Orthorhombic Sr4MoRuO8 from first principles

Sr4MoRuO8 was modelled from Sr2RuO4 (I4/mmm) by replacing 50% of the Ru by Mo in an ordered pattern.

Method
Structure relaxed by PBE in the program Quantum ESPRESSO. Relaxed separately: the machine-learned potential PET-MAD-S 1.6.

Computing times, on virtual CPUs of a shared server
Method | k-points | One run
PBE (Quantum ESPRESSO) | 6×6×6 | 2.1 min on 8 CPUs
PET-MAD-S 1.6 | n/a | under 1 s on 1 CPU
One run is the wall time to compute the 14-atom cell from scratch, at fixed geometry with those k-points, plus any analysis of its bands, orbitals and charges, which differs between methods.

Structure
The crystal is orthorhombic (Cmmm). Its primitive cell in extended XYZ format, in Å:
14
Lattice="3.9072 0 -3.9072 3.9062 0 3.9062 -1.9536 -6.455 1.9536" pbc="T T T"
O 3.907 -2.138 -0.001
O 0 -2.065 0
O 1.954 -4.39 -1.954
O 1.953 -4.317 1.953
O 3.903 0 -1.995
O 3.91 0 1.993
O 5.901 0 0.003
O 1.913 0 -0.004
Sr 1.954 -1.898 -1.954
Sr 1.953 -1.919 1.953
Sr 3.907 -4.536 -0.001
Sr 0 -4.557 0
Mo 0 0 0
Ru 3.907 0 -0.001

Mo has 6 O at 1.91 to 2.06 Å; Ru has 6 O at 1.99 to 2.14 Å.

Properties
Band gap (eV): PBE gives 0.09
Formation energy (eV/atom): PBE gives −2.364
Volume per atom (Å³): PBE gives 14.07, PET-MAD-S 1.6 gives 13.80
Bulk modulus (GPa): PET-MAD-S 1.6 gives 137

Stability
At 0 K, PET-MAD-S 1.6 finds no imaginary vibration in a supercell of 56 atoms. Its PBE energy of mixing from Sr2RuO4 and Sr2MoO4 in the I4/mmm structure is −69 meV/atom.